Relaxed structures: In2AlP2As

In In2AlP2As, every As atom was replaced by N or Sb. Each began in the structure of In2AlP2As, and the atoms and the lattice relaxed within its symmetry.

In2AlP2N (Cm), relaxed in PBEsol:
{"group": "Cm", "cell": {"a": 12.584, "b": 3.847, "c": 5.386, "beta": 114.3}, "sites": [["Al", "2a", 0.1895, 0.5, 0.6592], ["In", "2a", 0.3276, 0, 0.3766], ["In", "2a", 0.4825, 0.5, 0.9588], ["N", "2a", 0.3226, 0.5, 0.5873], ["P", "2a", 0.0066, 0.5, 0.2749], ["P", "2a", 0.1712, 0, 0.8933]]}

In2AlP2Sb (Cm), relaxed in PBEsol:
{"group": "Cm", "cell": {"a": 13.922, "b": 4.189, "c": 5.935, "beta": 114.71}, "sites": [["Al", "2a", 0.1539, 0.5, 0.6369], ["In", "2a", 0.0151, 0, 0.0001], ["In", "2a", 0.3323, 0, 0.3675], ["P", "2a", 0.0095, 0.5, 0.7472], ["P", "2a", 0.1632, 0, 0.4384], ["Sb", "2a", 0.3261, 0.5, 0.06]]}

In2AlP2Sb (Cm), held on the lattice of In2AlP2As, relaxed in r2SCAN:
{"group": "Cm", "cell": {"a": 13.649, "b": 4.108, "c": 5.826, "beta": 115.09}, "sites": [["Al", "2a", 0.1537, 0.5, 0.6353], ["In", "2a", 0.0151, 0, 0.9997], ["In", "2a", 0.3318, 0, 0.3682], ["P", "2a", 0.0103, 0.5, 0.7476], ["P", "2a", 0.1631, 0, 0.4407], ["Sb", "2a", 0.326, 0.5, 0.0587]]}

In2AlP2Sb (Cm), held on the lattice of In2AlP2As, relaxed in PBEsol:
{"group": "Cm", "cell": {"a": 13.599, "b": 4.097, "c": 5.801, "beta": 115.08}, "sites": [["Al", "2a", 0.1534, 0.5, 0.6343], ["In", "2a", 0.0154, 0, 0.9999], ["In", "2a", 0.3318, 0, 0.3683], ["P", "2a", 0.01, 0.5, 0.7481], ["P", "2a", 0.1632, 0, 0.4407], ["Sb", "2a", 0.3261, 0.5, 0.0586]]}
